Relaxed structures: W3MoSe8

Hydrostatic pressure was applied to W3MoSe8. The atoms and the lattice relaxed at each pressure.

W3MoSe8 (Pmm2), at 1.5 GPa, relaxed in PBE+D3(BJ) (VASP):
{"group": "Pmm2", "cell": {"a": 3.264, "b": 12.563, "c": 5.654}, "sites": [["Mo", "1c", 0.5, 0, 0.1676], ["Se", "2g", 0, 0.1339, 0.3329], ["Se", "2g", 0, 0.3656, 0.6666], ["Se", "2h", 0.5, 0.1338, 0.8338], ["Se", "2h", 0.5, 0.3656, 0.1667], ["W", "1a", 0, 0, 0.6657], ["W", "1b", 0, 0.5, 0.3333], ["W", "1d", 0.5, 0.5, 0.8333]]}

W3MoSe8 (Pmm2), at 3 GPa, relaxed in PBE+D3(BJ) (VASP):
{"group": "Pmm2", "cell": {"a": 3.249, "b": 12.411, "c": 5.627}, "sites": [["Mo", "1c", 0.5, 0, 0.1676], ["Se", "2g", 0, 0.1357, 0.3328], ["Se", "2g", 0, 0.3638, 0.6666], ["Se", "2h", 0.5, 0.1356, 0.8339], ["Se", "2h", 0.5, 0.3638, 0.1667], ["W", "1a", 0, 0, 0.6657], ["W", "1b", 0, 0.5, 0.3333], ["W", "1d", 0.5, 0.5, 0.8334]]}

W3MoSe8 (Pmm2), at 6 GPa, relaxed in PBE+D3(BJ) (VASP):
{"group": "Pmm2", "cell": {"a": 3.221, "b": 12.196, "c": 5.579}, "sites": [["Mo", "1c", 0.5, 0, 0.1675], ["Se", "2g", 0, 0.1383, 0.3327], ["Se", "2g", 0, 0.3611, 0.6666], ["Se", "2h", 0.5, 0.1382, 0.834], ["Se", "2h", 0.5, 0.3611, 0.1667], ["W", "1a", 0, 0, 0.6658], ["W", "1b", 0, 0.5, 0.3333], ["W", "1d", 0.5, 0.5, 0.8334]]}
